Relaxed structures: NiCl2

Hydrostatic pressure was applied to NiCl2. The atoms and the lattice relaxed at each pressure.

NiCl2 (R-3m), at 1.5 GPa, spin-polarized, relaxed in PBE+D3(BJ) (VASP):
{"group": "R-3m", "cell": {"a": 3.422, "c": 16.521}, "sites": [["Cl", "6c", 0, 0, 0.2541], ["Ni", "3a", 0, 0, 0]]}

NiCl2 (R-3m), at 3 GPa, spin-polarized, relaxed in PBE+D3(BJ) (VASP):
{"group": "R-3m", "cell": {"a": 3.399, "c": 16.177}, "sites": [["Cl", "6c", 0, 0, 0.2524], ["Ni", "3a", 0, 0, 0]]}

NiCl2 (R-3m), at 4.5 GPa, spin-polarized, relaxed in PBE+D3(BJ) (VASP):
{"group": "R-3m", "cell": {"a": 3.378, "c": 15.93}, "sites": [["Cl", "6c", 0, 0, 0.2512], ["Ni", "3a", 0, 0, 0]]}
